Computed properties of V6RhPd (Pm-3)

The starting structure is a calculated one from the Open Quantum Materials Database.

Method
Structure relaxed by r2SCAN in our DFT code. Also run on that structure: RPA@r2SCAN (VASP). Relaxed separately: the hybrid HSE06 (our DFT code) and PBEsol (our DFT code).

Computing times, on virtual CPUs of a shared AMD EPYC server
Method | k-points | One run
r2SCAN (our DFT code) | 8×8×8 | 40 s on 1 CPU
r2SCAN (VASP) | 8×8×8 | not given
PBEsol (our DFT code) | 8×8×8 | 18 s on 1 CPU
r2SCAN (our DFT code, second run) | 8×8×8 | 26 s on 1 CPU
OFR2 (VASP) | 8×8×8 | not given
HSE06 (our DFT code) | 7×7×7 | 31 s on 6 CPUs
RPA@r2SCAN (VASP) | n/a | not given
One run is the wall time to compute the 8-atom cell from scratch, at fixed geometry with those k-points, plus any analysis of its bands, orbitals and charges, which differs between methods. The RPA's time for a cell covers about twenty starts of its program, on the primitive cell and several k-meshes, which count as one run.

The RPA's numerical error is about 5 meV per atom in a crystal with a clear gap and 15 in one without, or at times three times that, so it doesn't resolve smaller differences. HSE06 tends to make a metal's bands too wide and its moments too large, so a GGA is often nearer to measurement. The density of states is a broadened average over interpolated bands, and can be 20% or more from the value at the Fermi level itself.

Structure
Cubic, Pm-3 (No. 200), with a = 4.762 Å
V 6f (0, 1/2, 0.248)
Rh 1a (0, 0, 0)
Pd 1b (1/2, 1/2, 1/2)

Properties
Property | r2SCAN | HSE06 | PBEsol | RPA@r2SCAN
Formation energy (eV/atom) | −0.254 | −0.308 | −0.249 | −0.262
Volume per atom (Å³) | 13.50 | 13.30 | 13.25 | n/a
Bulk modulus (GPa) | 223 | 235 | 226 | n/a
Density of states at E_F (states/eV per atom) | 1.13 | 0.80 | 1.14 | n/a
Shear modulus (GPa) | 101 | 111 | 100 | n/a
Debye temperature from elasticity (K) | 499 | 520 | 496 | n/a
Highest phonon at Γ (cm⁻¹) | n/a | 293 | 293 | n/a

It has no band gap in r2SCAN, and the states at the Fermi level are mainly V d. It has none in HSE06 either. The machine-learned potential MACE-MPA-0 disagrees on the highest TO phonon at Γ, giving 197 cm⁻¹.

Stability
At 0 K, PBEsol finds no imaginary vibration at the zone centre.